Relaxed structures: MgFeB4

Films of MgFeB4 with (11-20) faces were cut to different thicknesses. Each has the bulk's composition, and bare surfaces. The in-plane lattice was held at the bulk's, and all atoms relaxed.

The (11-20) surface of MgFeB4 (P6/mmm), 4.5 Å film, spin-polarized, relaxed in PBE (VASP):
18
Lattice="6.609 0 0 0 5.1961 0 0 0 16.0001" pbc="T T F"
B 2.265 0.852 6.43
B 4.344 0.852 6.43
B 2.265 4.344 6.43
B 4.344 4.344 6.43
Mg 0 2.598 6.523
Fe 3.305 2.598 6.74
Mg 0 0 8
Fe 3.305 0 8
B 1.816 1.716 8
B 4.793 1.716 8
B 1.816 3.48 8
B 4.793 3.48 8
Fe 3.305 2.598 9.26
Mg 0 2.598 9.477
B 2.265 0.852 9.57
B 4.344 0.852 9.57
B 2.265 4.344 9.57
B 4.344 4.344 9.57

The (11-20) surface of MgFeB4 (P6/mmm), 6.0 Å film, spin-polarized, relaxed in PBE (VASP):
24
Lattice="6.609 0 0 0 5.1961 0 0 0 17.5001" pbc="T T F"
B 2.301 0.829 6.499
B 4.308 0.829 6.499
Mg 0 2.598 6.493
B 2.301 4.367 6.499
B 4.308 4.367 6.499
Fe 3.305 2.598 6.77
B 1.792 1.717 7.947
B 4.817 1.717 7.947
B 1.792 3.479 7.947
B 4.817 3.479 7.947
Mg 0 0 7.952
Fe 3.305 0 8.236
Fe 3.305 2.598 9.264
Mg 0 2.598 9.548
B 1.792 0.881 9.554
B 4.817 0.881 9.554
B 1.792 4.316 9.554
B 4.817 4.316 9.554
Fe 3.305 0 10.73
Mg 0 0 11.008
B 2.301 1.769 11.001
B 4.308 1.769 11.001
B 2.301 3.427 11.001
B 4.308 3.427 11.001

The (11-20) surface of MgFeB4 (P6/mmm), 7.5 Å film, spin-polarized, relaxed in PBE (VASP):
30
Lattice="6.609 0 0 0 5.1961 0 0 0 19.0001" pbc="T T F"
B 2.322 0.83 6.517
B 4.287 0.83 6.517
Mg 0 2.598 6.46
B 2.322 4.366 6.517
B 4.287 4.366 6.517
Fe 3.305 2.598 6.846
Mg 0 0 7.87
B 1.786 1.717 7.967
B 4.823 1.717 7.967
B 1.786 3.479 7.967
B 4.823 3.479 7.967
Fe 3.305 0 8.269
B 1.745 0.859 9.5
B 4.864 0.859 9.5
Mg 0 2.598 9.5
Fe 3.305 2.598 9.5
B 1.745 4.337 9.5
B 4.864 4.337 9.5
Fe 3.305 0 10.731
B 1.786 1.717 11.033
B 4.823 1.717 11.033
B 1.786 3.479 11.033
B 4.823 3.479 11.033
Mg 0 0 11.13
Fe 3.305 2.598 12.154
B 2.322 0.83 12.483
B 4.287 0.83 12.483
Mg 0 2.598 12.54
B 2.322 4.366 12.483
B 4.287 4.366 12.483

The (11-20) surface of MgFeB4 (P6/mmm), 9.0 Å film, spin-polarized, relaxed in PBE (VASP):
36
Lattice="6.609 0 0 0 5.1961 0 0 0 20.5002" pbc="T T F"
B 2.325 0.83 6.54
B 4.284 0.83 6.54
Mg 0 2.598 6.456
B 2.325 4.367 6.54
B 4.284 4.367 6.54
Fe 3.305 2.598 6.852
Mg 0 0 7.844
B 1.786 1.724 7.981
B 4.823 1.724 7.981
B 1.786 3.472 7.981
B 4.823 3.472 7.981
Fe 3.305 0 8.323
B 1.739 0.862 9.51
B 4.87 0.862 9.51
Mg 0 2.598 9.46
Fe 3.305 2.598 9.524
B 1.739 4.334 9.51
B 4.87 4.334 9.51
Mg 0 0 11.041
Fe 3.305 0 10.976
B 1.739 1.736 10.99
B 4.87 1.736 10.99
B 1.739 3.46 10.99
B 4.87 3.46 10.99
Fe 3.305 2.598 12.177
B 1.786 0.874 12.519
B 4.823 0.874 12.519
B 1.786 4.322 12.519
B 4.823 4.322 12.519
Mg 0 2.598 12.656
Fe 3.305 0 13.648
Mg 0 0 14.045
B 2.325 1.768 13.96
B 4.284 1.768 13.96
B 2.325 3.428 13.96
B 4.284 3.428 13.96
